Relaxed structures: TiNbO4

Shear strain was applied to TiNbO4 between [010] and [001]. The strain is the decrease of the right angle between them, in hundredths of a radian. Indices refer to the conventional cell of the ordered crystal (Cmmm). On the tetragonal axes of the simpler crystal in which Ti and Nb aren't told apart, [001] is of the type <001> and [010] is of the type <110>. Only the atoms relaxed in the strained cells.

TiNbO4 (Cmmm), +1.12% shear strain between [010] and [001], relaxed in PBE (VASP):
{"group": "C2/m", "cell": {"a": 6.822, "b": 6.683, "c": 2.987, "beta": 90.64}, "sites": [["Nb", "2d", 0, 0.5, 0.5], ["O", "4h", 0, 0.1967, 0.5], ["O", "4i", 0.2044, 0.5, 0.0038], ["Ti", "2a", 0, 0, 0]]}

TiNbO4 (Cmmm), +2.25% shear strain between [010] and [001], relaxed in PBE (VASP):
{"group": "C2/m", "cell": {"a": 6.822, "b": 6.683, "c": 2.987, "beta": 91.29}, "sites": [["Nb", "2d", 0, 0.5, 0.5], ["O", "4h", 0, 0.1967, 0.5], ["O", "4i", 0.2044, 0.5, 0.0077], ["Ti", "2a", 0, 0, 0]]}

TiNbO4 (Cmmm), +3.38% shear strain between [010] and [001], relaxed in PBE (VASP):
{"group": "C2/m", "cell": {"a": 6.823, "b": 6.683, "c": 2.988, "beta": 91.94}, "sites": [["Nb", "2d", 0, 0.5, 0.5], ["O", "4h", 0, 0.1968, 0.5], ["O", "4i", 0.2044, 0.5, 0.0115], ["Ti", "2a", 0, 0, 0]]}
